Relaxed structures: TiAg2

The crystal structure of TiAg2 was changed from P4/nmm to I4/mmm, Cmcm or P6/mmm. The composition was held, and the atoms and the lattice relaxed within each structure's symmetry.

TiAg2 (P4/nmm), relaxed in PBEsol:
{"group": "P4/nmm", "origin": 2, "cell": {"a": 2.903, "c": 11.843}, "sites": [["Ag", "2c", 0.25, 0.25, 0.2483], ["Ag", "2c", 0.25, 0.25, 0.5833], ["Ti", "2c", 0.25, 0.25, 0.9216]]}

TiAg2 (I4/mmm), spin-polarized, relaxed in PBEsol:
{"group": "I4/mmm", "cell": {"a": 3.384, "c": 8.614}, "sites": [["Ag", "4e", 0, 0, 0.3332], ["Ti", "2a", 0, 0, 0]]}

TiAg2 (Cmcm), spin-polarized, not the ground state, relaxed in r2SCAN:
{"group": "Cmcm", "cell": {"a": 8.591, "b": 4.958, "c": 4.743}, "sites": [["Ag", "8g", 0.167, 0.3204, 0.25], ["Ti", "4c", 0, 0.1804, 0.75]]}
